Crystal record: WMoSe3Te (P2/m)

The starting structure is that of WSe2 (P6_3/mmc), with 1/2 of the W replaced by Mo and 1/4 of the Se replaced by Te in one ordered arrangement.

VASP relaxed the cell in PBE+D3(BJ), with PBE PAW potentials (Se, Mo_sv, Te, W_sv), a 450 eV cutoff, Gaussian smearing of 0.02 eV. That geometry also served for the hybrid HSE06@PBE (GPAW). A copy was also relaxed with the machine-learned potential MACE-MPA-0+D3(BJ).

Computing times, on virtual CPUs of a shared server
Method | k-points | One run
PBE+D3(BJ) (VASP) | 4×7×2 | not given
GLLB-SC (GPAW) | 4×7×2 | 7 min on 2 CPUs
HSE06@PBE (GPAW) | 2×4×1 | 2.4 min on 2 CPUs
MACE-MPA-0+D3(BJ) | n/a | under 1 s on 1 CPU
One run is the wall time to compute the 12-atom cell from scratch, at fixed geometry with those k-points, plus any analysis of its bands, orbitals and charges, which differs between methods.

The HSE06@PBE k-mesh misses a band edge, which was reached by a step of 0.22 eV along the PBE+D3(BJ) bands. Spin-orbit coupling is left out of the properties listed below, though the crystal holds Te and W.

The crystal is monoclinic (P2/m). Its primitive cell in POSCAR format:
WMoSe3Te
1.0
5.7609 0 -0.0462
0 3.3376 0
-0.1131 0 13.0705
Se Mo Te W
6 2 2 2
Direct
0.3308 0 0.8836
0.1797 0.5 0.3694
0.1727 0.5 0.1136
0.8273 0.5 0.8864
0.8203 0.5 0.6306
0.6692 0 0.1164
0.3376 0 0.2423
0.6624 0 0.7577
0.3189 0 0.6135
0.6811 0 0.3865
0.1531 0.5 0.7591
0.8469 0.5 0.2409

At 0 K, MACE-MPA-0+D3(BJ) finds no imaginary vibration in a supercell of 24 atoms.

Property | Method and value
Band gap (eV) | PBE+D3(BJ) gives 0.69, HSE06@PBE gives 1.13
Formation energy (eV/atom) | PBE+D3(BJ) gives −0.491, MACE-MPA-0+D3(BJ) gives −0.519
Volume per atom (Å³) | PBE+D3(BJ) gives 20.94, MACE-MPA-0+D3(BJ) gives 21.70
Bulk modulus (GPa) | MACE-MPA-0+D3(BJ) gives 58

In PBE+D3(BJ) the gap is indirect; the valence edge is mainly Mo d, Se p and W d; the conduction edge is mainly Mo d.